Relaxed structures: Pd2Al3

In Pd2Al3, one Pd atom in 18 was replaced by Be, Ca or Y. All runs used one cell of 45 atoms, in which the atoms and the lattice relaxed.

Be substituting for Pd in Pd2Al3 (P-3m1), 1 in 18, relaxed in r2SCAN:
{"group": "R3m", "cell": {"a": 12.652, "c": 15.404}, "sites": [["Al", "3a", 0, 0, 0.2309], ["Al", "3a", 0, 0, 0.5625], ["Al", "3a", 0, 0, 0.9009], ["Al", "9b", 0.11, 0.555, 0.6598], ["Al", "9b", 0.1107, 0.2214, 0.6597], ["Al", "9b", 0.1111, 0.5555, 0.9921], ["Al", "9b", 0.2206, 0.4413, 0.7794], ["Al", "9b", 0.2219, 0.4437, 0.1111], ["Al", "9b", 0.222, 0.444, 0.4435], ["Al", "18c", 0.0012, 0.3339, 0.2285], ["Be", "3a", 0, 0, 0.0677], ["Pd", "3a", 0, 0, 0.3925], ["Pd", "3a", 0, 0, 0.7258], ["Pd", "9b", 0.1074, 0.2148, 0.1595], ["Pd", "9b", 0.1098, 0.2197, 0.8314], ["Pd", "9b", 0.111, 0.2221, 0.4964], ["Pd", "18c", 0.0005, 0.3334, 0.725]]}

Be substituting for Pd in Pd2Al3 (P-3m1), 1 in 18, relaxed in PBEsol:
{"group": "R3m", "cell": {"a": 12.62, "c": 15.367}, "sites": [["Al", "3a", 0, 0, 0.2294], ["Al", "3a", 0, 0, 0.5679], ["Al", "3a", 0, 0, 0.8978], ["Al", "9b", 0.11, 0.555, 0.3262], ["Al", "9b", 0.1107, 0.2214, 0.3262], ["Al", "9b", 0.111, 0.5555, 0.6586], ["Al", "9b", 0.2207, 0.4414, 0.4459], ["Al", "9b", 0.2218, 0.4436, 0.7779], ["Al", "9b", 0.222, 0.444, 0.1102], ["Al", "18c", 0.0012, 0.3339, 0.8953], ["Be", "3a", 0, 0, 0.7349], ["Pd", "3a", 0, 0, 0.0596], ["Pd", "3a", 0, 0, 0.393], ["Pd", "9b", 0.1073, 0.2147, 0.8258], ["Pd", "9b", 0.1099, 0.2197, 0.4976], ["Pd", "9b", 0.111, 0.222, 0.1627], ["Pd", "18c", 0, 0.3338, 0.0587]]}

Be substituting for Pd in Pd2Al3 (P-3m1), 1 in 18, relaxed in HSE06:
{"group": "R3m", "cell": {"a": 12.655, "c": 15.388}, "sites": [["Al", "3a", 0, 0, 0.2292], ["Al", "3a", 0, 0, 0.5678], ["Al", "3a", 0, 0, 0.898], ["Al", "9b", 0.1096, 0.5548, 0.3262], ["Al", "9b", 0.1106, 0.2212, 0.3263], ["Al", "9b", 0.111, 0.5555, 0.6585], ["Al", "9b", 0.2204, 0.4408, 0.4465], ["Al", "9b", 0.2219, 0.4437, 0.7778], ["Al", "9b", 0.222, 0.444, 0.1101], ["Al", "18c", 0.0014, 0.3341, 0.8952], ["Be", "3a", 0, 0, 0.7352], ["Pd", "3a", 0, 0, 0.0597], ["Pd", "3a", 0, 0, 0.3929], ["Pd", "9b", 0.107, 0.214, 0.8252], ["Pd", "9b", 0.1097, 0.2195, 0.4976], ["Pd", "9b", 0.1111, 0.2221, 0.1625], ["Pd", "18c", 0.0005, 0.3334, 0.3922]]}

Ca substituting for Pd in Pd2Al3 (P-3m1), 1 in 18, relaxed in r2SCAN:
{"group": "R3m", "cell": {"a": 12.79, "c": 15.578}, "sites": [["Al", "3a", 0, 0, 0.2312], ["Al", "3a", 0, 0, 0.5573], ["Al", "3a", 0, 0, 0.8678], ["Al", "9b", 0.0672, 0.5336, 0.6551], ["Al", "9b", 0.1106, 0.5553, 0.3268], ["Al", "9b", 0.1108, 0.5554, 0.9928], ["Al", "9b", 0.2173, 0.4345, 0.8037], ["Al", "9b", 0.2195, 0.1097, 0.4488], ["Al", "9b", 0.2214, 0.4427, 0.4409], ["Al", "18c", 0.0097, 0.3414, 0.2285], ["Ca", "3a", 0, 0, 0.0419], ["Pd", "3a", 0, 0, 0.3913], ["Pd", "3a", 0, 0, 0.714], ["Pd", "9b", 0.1085, 0.2169, 0.833], ["Pd", "9b", 0.1105, 0.5552, 0.1624], ["Pd", "9b", 0.1105, 0.221, 0.1606], ["Pd", "18c", 0.0003, 0.3357, 0.3923]]}

Ca substituting for Pd in Pd2Al3 (P-3m1), 1 in 18, relaxed in PBEsol:
{"group": "R3m", "cell": {"a": 12.752, "c": 15.528}, "sites": [["Al", "3a", 0, 0, 0.2246], ["Al", "3a", 0, 0, 0.5372], ["Al", "3a", 0, 0, 0.8983], ["Al", "9b", 0.0694, 0.5347, 0.3215], ["Al", "9b", 0.1106, 0.5553, 0.9932], ["Al", "9b", 0.1108, 0.5554, 0.6592], ["Al", "9b", 0.2175, 0.435, 0.4702], ["Al", "9b", 0.2196, 0.1098, 0.1149], ["Al", "9b", 0.2215, 0.4429, 0.107], ["Al", "18c", 0.0097, 0.3416, 0.8954], ["Ca", "3a", 0, 0, 0.7103], ["Pd", "3a", 0, 0, 0.0586], ["Pd", "3a", 0, 0, 0.3819], ["Pd", "9b", 0.1084, 0.2169, 0.4985], ["Pd", "9b", 0.1104, 0.5552, 0.8283], ["Pd", "9b", 0.1108, 0.2215, 0.8272], ["Pd", "18c", 0.0025, 0.3334, 0.3928]]}

Ca substituting for Pd in Pd2Al3 (P-3m1), 1 in 18, relaxed in HSE06:
{"group": "R3m", "cell": {"a": 12.791, "c": 15.563}, "sites": [["Al", "3a", 0, 0, 0.2316], ["Al", "3a", 0, 0, 0.5575], ["Al", "3a", 0, 0, 0.8678], ["Al", "9b", 0.0672, 0.5336, 0.6547], ["Al", "9b", 0.1107, 0.5553, 0.3268], ["Al", "9b", 0.1111, 0.2221, 0.3258], ["Al", "9b", 0.2173, 0.4345, 0.8044], ["Al", "9b", 0.2193, 0.1097, 0.4491], ["Al", "9b", 0.2211, 0.4422, 0.4406], ["Al", "18c", 0.0105, 0.3418, 0.2286], ["Ca", "3a", 0, 0, 0.0417], ["Pd", "3a", 0, 0, 0.392], ["Pd", "3a", 0, 0, 0.7144], ["Pd", "9b", 0.1082, 0.2165, 0.8323], ["Pd", "9b", 0.1104, 0.5552, 0.1619], ["Pd", "9b", 0.1105, 0.2209, 0.1602], ["Pd", "18c", 0, 0.3356, 0.3927]]}

Y substituting for Pd in Pd2Al3 (P-3m1), 1 in 18, relaxed in r2SCAN:
{"group": "R3m", "cell": {"a": 12.796, "c": 15.573}, "sites": [["Al", "3a", 0, 0, 0.2319], ["Al", "3a", 0, 0, 0.5573], ["Al", "3a", 0, 0, 0.8685], ["Al", "9b", 0.067, 0.5335, 0.6548], ["Al", "9b", 0.1105, 0.5553, 0.9928], ["Al", "9b", 0.1108, 0.5554, 0.3265], ["Al", "9b", 0.2169, 0.4338, 0.8044], ["Al", "9b", 0.2196, 0.1098, 0.4489], ["Al", "9b", 0.2214, 0.4427, 0.4404], ["Al", "18c", 0.0106, 0.3419, 0.2284], ["Pd", "3a", 0, 0, 0.3912], ["Pd", "3a", 0, 0, 0.7143], ["Pd", "9b", 0.1084, 0.2169, 0.833], ["Pd", "9b", 0.1105, 0.5553, 0.162], ["Pd", "9b", 0.1107, 0.2213, 0.1607], ["Pd", "18c", 0.0003, 0.3362, 0.392], ["Y", "3a", 0, 0, 0.0438]]}

Y substituting for Pd in Pd2Al3 (P-3m1), 1 in 18, relaxed in PBEsol:
{"group": "R3m", "cell": {"a": 12.756, "c": 15.528}, "sites": [["Al", "3a", 0, 0, 0.2325], ["Al", "3a", 0, 0, 0.5579], ["Al", "3a", 0, 0, 0.8713], ["Al", "9b", 0.0697, 0.5349, 0.6545], ["Al", "9b", 0.1105, 0.5553, 0.9926], ["Al", "9b", 0.1108, 0.5554, 0.3263], ["Al", "9b", 0.2171, 0.4343, 0.8044], ["Al", "9b", 0.2198, 0.1099, 0.4482], ["Al", "9b", 0.2214, 0.4429, 0.4399], ["Al", "18c", 0.0106, 0.3421, 0.2286], ["Pd", "3a", 0, 0, 0.392], ["Pd", "3a", 0, 0, 0.7157], ["Pd", "9b", 0.1084, 0.2168, 0.8317], ["Pd", "9b", 0.1104, 0.5552, 0.1613], ["Pd", "9b", 0.1109, 0.2218, 0.1605], ["Pd", "18c", 0.003, 0.3334, 0.7258], ["Y", "3a", 0, 0, 0.0459]]}

Y substituting for Pd in Pd2Al3 (P-3m1), 1 in 18, relaxed in HSE06:
{"group": "R3m", "cell": {"a": 12.798, "c": 15.548}, "sites": [["Al", "3a", 0, 0, 0.2322], ["Al", "3a", 0, 0, 0.5573], ["Al", "3a", 0, 0, 0.8683], ["Al", "9b", 0.0669, 0.5335, 0.6545], ["Al", "9b", 0.1109, 0.5554, 0.3265], ["Al", "9b", 0.111, 0.5555, 0.9924], ["Al", "9b", 0.2169, 0.4338, 0.8054], ["Al", "9b", 0.2195, 0.1097, 0.4491], ["Al", "9b", 0.2211, 0.4422, 0.4401], ["Al", "18c", 0.0116, 0.3424, 0.2286], ["Pd", "3a", 0, 0, 0.3918], ["Pd", "3a", 0, 0, 0.7145], ["Pd", "9b", 0.1082, 0.2164, 0.8326], ["Pd", "9b", 0.1104, 0.5552, 0.1614], ["Pd", "9b", 0.1105, 0.221, 0.1598], ["Pd", "18c", 0.0002, 0.3363, 0.3925], ["Y", "3a", 0, 0, 0.0438]]}
